Monoclinic Y3Sc7 from first principles

The starting structure is a calculated one from the Alexandria database (agm005536029).

Structure relaxed by r2SCAN in our DFT code. Also run on that structure: the hybrid HSE06 (our DFT code). Relaxed separately: PBEsol (our DFT code) and the machine-learned potential PET-MAD-S 1.6.

Computing times, on virtual CPUs of a shared AMD EPYC server
Method | k-points | One run
r2SCAN (our DFT code) | 7×7×5 | 2.4 min on 1 CPU
r2SCAN (VASP) | 7×7×5 | not given
PBEsol (our DFT code) | 7×7×5 | 64 s on 1 CPU
r2SCAN+rVV10 (our DFT code) | 7×7×5 | 79 s on 1 CPU
HSE06 (our DFT code) | 7×7×5 | 53 s on 12 CPUs
HISS (our DFT code) | 7×7×5 | 54 s on 12 CPUs
PET-MAD-S 1.6 | n/a | under 1 s on 1 CPU
One run is the wall time to compute the 10-atom cell from scratch, at fixed geometry with those k-points, plus any analysis of its bands, orbitals and charges, which differs between methods.

HSE06 tends to make a metal's bands too wide and its moments too large, so a GGA is often nearer to measurement. The density of states is a broadened average over interpolated bands, and can be 20% or more from the value at the Fermi level itself.

{"space_group": "C2/m (No. 12)", "abc_angstrom": [17.275, 4.787, 6.761], "angles": [90, 101.99, 90], "sites": [["Sc", "2c", 0, 0, 0.5], ["Sc", "4i", 0.1999, 0, 0.0977], ["Sc", "4i", 0.3994, 0, 0.1976], ["Sc", "4i", 0.5977, 0, 0.3], ["Y", "2a", 0, 0, 0], ["Y", "4i", 0.1965, 0, 0.6023]]}

Property | Method and value
Formation energy (eV/atom) | r2SCAN gives 0.079, PBEsol gives 0.061, PET-MAD-S 1.6 gives 0.087
Volume per atom (Å³) | r2SCAN gives 27.35, PBEsol gives 25.67, PET-MAD-S 1.6 gives 27.51
Bulk modulus (GPa) | PBEsol gives 49, PET-MAD-S 1.6 gives 45
Density of states at E_F (states/eV per atom) | r2SCAN gives 1.83, HSE06 gives 1.48, PBEsol gives 1.77
Shear modulus (GPa) | PBEsol gives 24, PET-MAD-S 1.6 gives 19
Debye temperature from elasticity (K) | PBEsol gives 284, PET-MAD-S 1.6 gives 257
Highest phonon at Γ (cm⁻¹) | PBEsol gives 194, PET-MAD-S 1.6 gives 183

It has no band gap in r2SCAN, and the states at the Fermi level are mainly Sc d and Y d. It has none in HSE06 or HISS either.

At 0 K, PBEsol finds no imaginary vibration at the zone centre. In r2SCAN it is unstable against its elements.